Relaxed structures: InPS4

The amount of As in strained InPS4 was varied, by putting it in place of one S atom (site 1 of 2) in cells of 30, 12 and 6 atoms. In each cell the atoms and the lattice normal to the strained plane relaxed.

InPS4 (C2), under +0.75% of biaxial strain in the (100) plane, relaxed in PBEsol:
{"group": "C2", "cell": {"a": 8.006, "b": 9.02, "c": 5.63, "beta": 134.61}, "sites": [["In", "2a", 0, 0.9985, 0], ["P", "2b", 0, 0.2504, 0.5], ["S", "4c", 0.1928, 0.3704, 0.9334], ["S", "4c", 0.2384, 0.1302, 0.5441]]}

As substituting for S (site 1 of 2) in InPS4 (C2), under +0.75% of biaxial strain in the (100) plane, 5% As, spin-polarized, relaxed in PBEsol:
30
Lattice="-9.0204 -0.0001 0.0677 4.5773 2.8609 -8.5052 -4.4879 -8.5457 -2.7779" pbc="T T T"
S -1.059 -3.971 -9.937
S -5.509 -4.636 -9.849
S 1.219 -1.368 -9.575
P -6.654 -5.645 -8.456
In -4.421 -2.855 -8.479
P 2.318 -0.011 -8.495
S 1.238 1.337 -7.385
As -7.747 -4.013 -7.249
S -5.605 -6.766 -7.084
S -5.569 -1.096 -7.102
S -1.099 -1.817 -6.926
S -3.31 -4.216 -6.707
S -3.308 1.531 -6.714
In -8.973 -5.632 -5.592
P -2.239 -2.883 -5.567
In 0.041 0.011 -5.638
S -3.309 -7.206 -4.52
S -3.334 -1.48 -4.543
S -1.248 -4.019 -4.195
S -5.656 -4.608 -4.136
S -5.662 1.091 -4.105
S -7.857 -7.036 -3.823
S -7.832 -1.374 -3.848
P -6.737 -5.695 -2.761
In -4.504 -2.83 -2.8
P -6.742 -0.01 -2.763
S -7.766 -4.326 -1.633
S -1.215 -1.767 -1.371
S -5.66 -1.115 -1.408
In -0.025 -0.025 -0.049

As substituting for S (site 1 of 2) in InPS4 (C2), under +0.75% of biaxial strain in the (100) plane, 12.5% As, spin-polarized, relaxed in PBEsol:
12
Lattice="4.5686 2.8477 -2.9138 4.452 -2.848 2.7388 0.1164 -5.7035 -5.6594" pbc="T T T"
S 5.812 -4.211 -6.834
As 5.787 -1.183 -4.695
S 7.988 -4.005 -4.441
S 3.529 -4.686 -4.281
In 4.603 -2.787 -3.007
P 2.386 -5.675 -2.894
P 2.261 -0.062 -2.823
S 7.824 -1.826 -1.464
S 3.325 -1.183 -1.489
S 5.614 -4.225 -1.204
S 5.638 -1.518 0.98
In 4.449 -2.859 2.714

As substituting for S (site 1 of 2) in InPS4 (C2), under +0.75% of biaxial strain in the (100) plane, 25% As, spin-polarized, relaxed in PBEsol:
6
Lattice="0.3052 -0.0255 -5.6037 -0.0006 -5.6992 -0.0238 -4.3601 -2.8604 -2.5882" pbc="T T T"
S -3.087 -4.266 -6.493
P -1.937 -2.898 -5.466
As -3.076 -6.919 -4.386
S -0.877 -4.099 -4.146
In -4.344 -8.512 -2.749
S -1.102 -1.91 -1.306
